Relaxed structures: YNiIn

Biaxial strain was applied to YNiIn in the (10-10) plane. Positive strain is tensile. The atoms and the rest of the lattice relaxed, so that the only stress is the imposed one.

YNiIn (P-62m), relaxed in r2SCAN (VASP):
{"group": "P-62m", "cell": {"a": 7.435, "c": 3.766}, "sites": [["In", "3g", 0, 0.7466, 0.5], ["Ni", "1a", 0, 0, 0], ["Ni", "2d", "1/3", "2/3", 0.5], ["Y", "3f", 0, 0.4114, 0]]}

YNiIn (P-62m), relaxed in PBEsol (VASP):
{"group": "P-62m", "cell": {"a": 7.345, "c": 3.744}, "sites": [["In", "3g", 0, 0.7459, 0.5], ["Ni", "1a", 0, 0, 0], ["Ni", "2d", "1/3", "2/3", 0.5], ["Y", "3f", 0, 0.4113, 0]]}

YNiIn (P-62m), +1% biaxial strain in the (10-10) plane, relaxed in r2SCAN (VASP):
{"group": "Amm2", "cell": {"a": 3.804, "b": 12.742, "c": 7.508}, "sites": [["In", "2b", 0.5, 0, 0.2542], ["In", "4e", 0.5, 0.1261, 0.8733], ["Ni", "2a", 0, 0, 0.0023], ["Ni", "4e", 0.5, 0.1664, 0.5], ["Y", "2a", 0, 0, 0.5877], ["Y", "4d", 0, 0.2059, 0.2046]]}

YNiIn (P-62m), +1% biaxial strain in the (10-10) plane, relaxed in PBEsol (VASP):
{"group": "Amm2", "cell": {"a": 3.782, "b": 12.592, "c": 7.419}, "sites": [["In", "2b", 0.5, 0, 0.2548], ["In", "4e", 0.5, 0.1265, 0.8729], ["Ni", "2a", 0, 0, 0.0021], ["Ni", "4e", 0.5, 0.1664, 0.5003], ["Y", "2a", 0, 0, 0.5877], ["Y", "4d", 0, 0.206, 0.2045]]}

YNiIn (P-62m), +2% biaxial strain in the (10-10) plane, relaxed in r2SCAN (VASP):
{"group": "Amm2", "cell": {"a": 3.842, "b": 12.617, "c": 7.583}, "sites": [["In", "2b", 0.5, 0, 0.255], ["In", "4e", 0.5, 0.1257, 0.8735], ["Ni", "2a", 0, 0, 0.004], ["Ni", "4e", 0.5, 0.1662, 0.5002], ["Y", "2a", 0, 0, 0.5869], ["Y", "4d", 0, 0.2062, 0.2034]]}

YNiIn (P-62m), +2% biaxial strain in the (10-10) plane, relaxed in PBEsol (VASP):
{"group": "Amm2", "cell": {"a": 3.819, "b": 12.469, "c": 7.492}, "sites": [["In", "2b", 0.5, 0, 0.2554], ["In", "4e", 0.5, 0.1262, 0.873], ["Ni", "2a", 0, 0, 0.0038], ["Ni", "4e", 0.5, 0.1661, 0.5006], ["Y", "2a", 0, 0, 0.5869], ["Y", "4d", 0, 0.2062, 0.2033]]}

YNiIn (P-62m), +3% biaxial strain in the (10-10) plane, relaxed in r2SCAN (VASP):
{"group": "Amm2", "cell": {"a": 3.88, "b": 12.497, "c": 7.657}, "sites": [["In", "2b", 0.5, 0, 0.2557], ["In", "4e", 0.5, 0.1256, 0.8737], ["Ni", "2a", 0, 0, 0.0052], ["Ni", "4e", 0.5, 0.1658, 0.5005], ["Y", "2a", 0, 0, 0.5864], ["Y", "4d", 0, 0.2064, 0.2022]]}

YNiIn (P-62m), +3% biaxial strain in the (10-10) plane, relaxed in PBEsol (VASP):
{"group": "Amm2", "cell": {"a": 3.856, "b": 12.348, "c": 7.565}, "sites": [["In", "2b", 0.5, 0, 0.2559], ["In", "4e", 0.5, 0.126, 0.8732], ["Ni", "2a", 0, 0, 0.0049], ["Ni", "4e", 0.5, 0.1657, 0.5013], ["Y", "2a", 0, 0, 0.5864], ["Y", "4d", 0, 0.2065, 0.202]]}

YNiIn (P-62m), +3% biaxial strain in the (10-10) plane, other dimensions held, relaxed in r2SCAN (VASP):
{"group": "Amm2", "cell": {"a": 3.88, "b": 12.876, "c": 7.657}, "sites": [["In", "2b", 0.5, 0, 0.2543], ["In", "4e", 0.5, 0.1257, 0.8738], ["Ni", "2a", 0, 0, 0.0032], ["Ni", "4e", 0.5, 0.1663, 0.4999], ["Y", "2a", 0, 0, 0.5871], ["Y", "4d", 0, 0.2061, 0.204]]}

YNiIn (P-62m), +3% biaxial strain in the (10-10) plane, other dimensions held, relaxed in PBEsol (VASP):
{"group": "Amm2", "cell": {"a": 3.856, "b": 12.722, "c": 7.565}, "sites": [["In", "2b", 0.5, 0, 0.2548], ["In", "4e", 0.5, 0.1261, 0.8733], ["Ni", "2a", 0, 0, 0.0031], ["Ni", "4e", 0.5, 0.1663, 0.5003], ["Y", "2a", 0, 0, 0.5871], ["Y", "4d", 0, 0.2061, 0.2039]]}
